Relaxed structures: Sb4STe5

A uniaxial stress strained Sb4STe5 along [001]. Positive strain is tensile. Indices refer to the conventional cell of the ordered crystal (P1). The atoms and the rest of the lattice relaxed, so that the only stress is the imposed one.

Sb4STe5 (Pm), -3% uniaxial strain along [001], relaxed in PBE+D3(BJ) (VASP):
10
Lattice="0.0001 4.2582 0.0001 -1.6544 0.0002 7.1271 9.8663 0.0001 -0.0353" pbc="T T T"
Te 0.154 0 0
Sb 7.772 2.13 0.683
Te 5.838 0 1.43
Te 3.274 2.129 2.07
Sb 1.363 0 2.974
Te 9.025 2.129 3.544
Sb 6.846 0 4.297
Te 4.892 2.129 5.101
S 2.132 4.258 5.475
Sb 0.592 2.131 6.321

Sb4STe5 (Pm), -1.5% uniaxial strain along [001], relaxed in PBE+D3(BJ) (VASP):
10
Lattice="0.0001 4.2317 0.0001 -1.6657 0.0002 7.102 10.0189 0.0001 -0.0162" pbc="T T T"
Te 0.145 0 0.005
Sb 7.902 2.116 0.698
Te 5.947 0 1.44
Te 3.316 2.116 2.069
Sb 1.384 0 2.96
Te 9.179 2.116 3.549
Sb 6.976 0 4.29
Te 5.008 2.116 5.09
S 2.145 4.231 5.47
Sb 0.597 2.117 6.308

Sb4STe5 (Pm), +1.5% uniaxial strain along [001], relaxed in PBE+D3(BJ) (VASP):
{"group": "Pm", "cell": {"a": 7.26, "b": 4.189, "c": 10.324, "beta": 103.42}, "sites": [["S", "1a", 0.7733, 0, 0.3355], ["Sb", "1a", 0.4158, 0, 0.2058], ["Sb", "1a", 0.6039, 0, 0.8006], ["Sb", "1b", 0.1003, 0.5, 0.8073], ["Sb", "1b", 0.8901, 0.5, 0.2036], ["Te", "1a", 0.0016, 0, 0.0124], ["Te", "1a", 0.2046, 0, 0.6318], ["Te", "1b", 0.2928, 0.5, 0.376], ["Te", "1b", 0.5015, 0.5, 0.0008], ["Te", "1b", 0.7161, 0.5, 0.6262]]}

Sb4STe5 (Pm), +3% uniaxial strain along [001], relaxed in PBE+D3(BJ) (VASP):
{"group": "Pm", "cell": {"a": 7.247, "b": 4.173, "c": 10.476, "beta": 103.52}, "sites": [["S", "1b", 0.7747, 0.5, 0.3319], ["Sb", "1a", 0.0999, 0, 0.808], ["Sb", "1a", 0.8909, 0, 0.2012], ["Sb", "1b", 0.4159, 0.5, 0.205], ["Sb", "1b", 0.6031, 0.5, 0.8031], ["Te", "1a", 0.2934, 0, 0.3736], ["Te", "1a", 0.5011, 0, 0.0015], ["Te", "1a", 0.7144, 0, 0.6302], ["Te", "1b", 0.0021, 0.5, 0.0113], ["Te", "1b", 0.2046, 0.5, 0.6343]]}

Sb4STe5 (Pm), +3% uniaxial strain along [001], other dimensions held, relaxed in PBE+D3(BJ) (VASP):
10
Lattice="0.0004 4.211 -0.0013 -1.7261 -0.0023 7.0744 10.4766 0.001 0.0056" pbc="T T T"
Te 0.111 0 0.015
Sb 8.285 2.106 0.704
Te 6.303 0.001 1.446
Te 3.392 2.104 2.081
Sb 1.434 4.21 2.96
Te -0.846 2.105 3.54
Sb 7.396 0 4.272
Te 5.396 2.106 5.045
S 2.119 -0.002 5.487
Sb 0.55 2.102 6.304
